Relaxed structures: Sn4GeS4Se6

In Sn4GeS4Se6, every Ge atom was replaced by Si, Ti or Hf. Each began in the structure of Sn4GeS4Se6, and the atoms and the lattice relaxed within its symmetry.

Sn4SiS4Se6 (P3m1), relaxed in rev-vdW-DF2 (VASP):
{"group": "P3m1", "cell": {"a": 3.719, "c": 30.052}, "sites": [["S", "1b", "1/3", "2/3", 0.2425], ["S", "1b", "1/3", "2/3", 0.6532], ["S", "1b", "1/3", "2/3", 0.8551], ["S", "1c", "2/3", "1/3", 0.95], ["Se", "1b", "1/3", "2/3", 0.0538], ["Se", "1b", "1/3", "2/3", 0.4479], ["Se", "1c", "2/3", "1/3", 0.1555], ["Se", "1c", "2/3", "1/3", 0.3384], ["Se", "1c", "2/3", "1/3", 0.5493], ["Se", "1c", "2/3", "1/3", 0.7513], ["Si", "1a", 0, 0, 0.2012], ["Sn", "1a", 0, 0, 0.3931], ["Sn", "1a", 0, 0, 0.6038], ["Sn", "1a", 0, 0, 0.8058], ["Sn", "1a", 0, 0, 0.9992]]}

Sn4TiS4Se6 (P3m1), relaxed in rev-vdW-DF2 (VASP):
{"group": "P3m1", "cell": {"a": 3.74, "c": 29.952}, "sites": [["S", "1b", "1/3", "2/3", 0.2416], ["S", "1b", "1/3", "2/3", 0.6536], ["S", "1b", "1/3", "2/3", 0.8554], ["S", "1c", "2/3", "1/3", 0.9498], ["Se", "1b", "1/3", "2/3", 0.0535], ["Se", "1b", "1/3", "2/3", 0.4491], ["Se", "1c", "2/3", "1/3", 0.1507], ["Se", "1c", "2/3", "1/3", 0.3397], ["Se", "1c", "2/3", "1/3", 0.5498], ["Se", "1c", "2/3", "1/3", 0.7518], ["Sn", "1a", 0, 0, 0.3943], ["Sn", "1a", 0, 0, 0.6043], ["Sn", "1a", 0, 0, 0.8062], ["Sn", "1a", 0, 0, 0.9989], ["Ti", "1a", 0, 0, 0.2014]]}

Sn4HfS4Se6 (P3m1), relaxed in rev-vdW-DF2 (VASP):
{"group": "P3m1", "cell": {"a": 3.771, "c": 30.164}, "sites": [["Hf", "1a", 0, 0, 0.2005], ["S", "1b", "1/3", "2/3", 0.2454], ["S", "1b", "1/3", "2/3", 0.6546], ["S", "1b", "1/3", "2/3", 0.8532], ["S", "1c", "2/3", "1/3", 0.9456], ["Se", "1b", "1/3", "2/3", 0.0478], ["Se", "1b", "1/3", "2/3", 0.453], ["Se", "1c", "2/3", "1/3", 0.1478], ["Se", "1c", "2/3", "1/3", 0.3451], ["Se", "1c", "2/3", "1/3", 0.5523], ["Se", "1c", "2/3", "1/3", 0.751], ["Sn", "1a", 0, 0, 0.399], ["Sn", "1a", 0, 0, 0.606], ["Sn", "1a", 0, 0, 0.8047], ["Sn", "1a", 0, 0, 0.9941]]}

Sn4HfS4Se6 (P3m1), held on the lattice of Sn4GeS4Se6, relaxed in HSE06+D3 (VASP):
{"group": "P3m1", "cell": {"a": 3.701, "c": 31.083}, "sites": [["Hf", "1a", 0, 0, 0.2008], ["S", "1b", "1/3", "2/3", 0.2449], ["S", "1b", "1/3", "2/3", 0.6511], ["S", "1b", "1/3", "2/3", 0.8504], ["S", "1c", "2/3", "1/3", 0.9493], ["Se", "1b", "1/3", "2/3", 0.0468], ["Se", "1b", "1/3", "2/3", 0.4501], ["Se", "1c", "2/3", "1/3", 0.1496], ["Se", "1c", "2/3", "1/3", 0.3472], ["Se", "1c", "2/3", "1/3", 0.5536], ["Se", "1c", "2/3", "1/3", 0.753], ["Sn", "1a", 0, 0, 0.3986], ["Sn", "1a", 0, 0, 0.6048], ["Sn", "1a", 0, 0, 0.8042], ["Sn", "1a", 0, 0, 0.9956]]}

Sn4HfS4Se6 (P3m1), held on the lattice of Sn4GeS4Se6, relaxed in rev-vdW-DF2 (VASP):
{"group": "P3m1", "cell": {"a": 3.752, "c": 29.83}, "sites": [["Hf", "1a", 0, 0, 0.2006], ["S", "1b", "1/3", "2/3", 0.2462], ["S", "1b", "1/3", "2/3", 0.6552], ["S", "1b", "1/3", "2/3", 0.8539], ["S", "1c", "2/3", "1/3", 0.945], ["Se", "1b", "1/3", "2/3", 0.0486], ["Se", "1b", "1/3", "2/3", 0.4537], ["Se", "1c", "2/3", "1/3", 0.1471], ["Se", "1c", "2/3", "1/3", 0.3444], ["Se", "1c", "2/3", "1/3", 0.5515], ["Se", "1c", "2/3", "1/3", 0.7503], ["Sn", "1a", 0, 0, 0.399], ["Sn", "1a", 0, 0, 0.606], ["Sn", "1a", 0, 0, 0.8047], ["Sn", "1a", 0, 0, 0.9941]]}
